Relaxed structures: BaAl2ZrO6

In BaAl2ZrO6, every Ba atom was replaced by Mg, Ca or Pb. Each began in the structure of BaAl2ZrO6, and the atoms and the lattice relaxed within its symmetry.

PbAl2ZrO6 (P4/mmm), held on the lattice of BaAl2ZrO6, relaxed in PBEsol (Quantum ESPRESSO):
{"group": "P4/mmm", "cell": {"a": 3.742, "c": 7.463}, "sites": [["Al", "2g", 0, 0, 0.256], ["O", "1a", 0, 0, 0], ["O", "1b", 0, 0, 0.5], ["O", "4i", 0, 0.5, 0.2864], ["Pb", "1c", 0.5, 0.5, 0], ["Zr", "1d", 0.5, 0.5, 0.5]]}
